Relaxed structures: Au2In2SnSb

In Au2In2SnSb, every Sn atom was replaced by Cu or Pd. Each began in the structure of Au2In2SnSb, and the atoms and the lattice relaxed within its symmetry.

Au2In2SnSb (R3m), relaxed in HSE03:
{"group": "R3m", "cell": {"a": 4.61, "c": 24.401}, "sites": [["Au", "3a", 0, 0, 0.5013], ["Au", "3a", 0, 0, 0.9969], ["In", "3a", 0, 0, 0.1237], ["In", "3a", 0, 0, 0.8764], ["Sb", "3a", 0, 0, 0.3823], ["Sn", "3a", 0, 0, 0.6194]]}

Au2In2CuSb (R3m), unstable to distortion according to a learned potential, relaxed in PBEsol:
{"group": "R3m", "cell": {"a": 4.511, "c": 22.31}, "sites": [["Au", "3a", 0, 0, 0.5019], ["Au", "3a", 0, 0, 0], ["Cu", "3a", 0, 0, 0.6223], ["In", "3a", 0, 0, 0.1279], ["In", "3a", 0, 0, 0.8809], ["Sb", "3a", 0, 0, 0.367]]}

Au2In2CuSb (R3m), unstable to distortion according to a learned potential, relaxed in HSE06:
{"group": "R3m", "cell": {"a": 4.526, "c": 22.735}, "sites": [["Au", "3a", 0, 0, 0.0008], ["Au", "3a", 0, 0, 0.5005], ["Cu", "3a", 0, 0, 0.6204], ["In", "3a", 0, 0, 0.1271], ["In", "3a", 0, 0, 0.8824], ["Sb", "3a", 0, 0, 0.3688]]}

Au2In2CuSb (R3m), unstable to distortion according to a learned potential, relaxed in HSE03:
{"group": "R3m", "cell": {"a": 4.528, "c": 22.834}, "sites": [["Au", "3a", 0, 0, 0.0006], ["Au", "3a", 0, 0, 0.5008], ["Cu", "3a", 0, 0, 0.6204], ["In", "3a", 0, 0, 0.1269], ["In", "3a", 0, 0, 0.8826], ["Sb", "3a", 0, 0, 0.3687]]}

Au2In2PdSb (R3m), unstable to distortion according to a learned potential, relaxed in PBEsol:
{"group": "R3m", "cell": {"a": 4.545, "c": 22.242}, "sites": [["Au", "3a", 0, 0, 0.0047], ["Au", "3a", 0, 0, 0.4966], ["In", "3a", 0, 0, 0.1301], ["In", "3a", 0, 0, 0.8839], ["Pd", "3a", 0, 0, 0.6212], ["Sb", "3a", 0, 0, 0.3634]]}

Au2In2PdSb (R3m), unstable to distortion according to a learned potential, relaxed in HSE06:
{"group": "R3m", "cell": {"a": 4.561, "c": 22.632}, "sites": [["Au", "3a", 0, 0, 0.5043], ["Au", "3a", 0, 0, 0.9943], ["In", "3a", 0, 0, 0.1145], ["In", "3a", 0, 0, 0.8702], ["Pd", "3a", 0, 0, 0.3799], ["Sb", "3a", 0, 0, 0.6367]]}

Au2In2PdSb (R3m), unstable to distortion according to a learned potential, relaxed in HSE03:
{"group": "R3m", "cell": {"a": 4.566, "c": 22.674}, "sites": [["Au", "3a", 0, 0, 0.0056], ["Au", "3a", 0, 0, 0.4958], ["In", "3a", 0, 0, 0.1297], ["In", "3a", 0, 0, 0.8855], ["Pd", "3a", 0, 0, 0.6201], ["Sb", "3a", 0, 0, 0.3633]]}
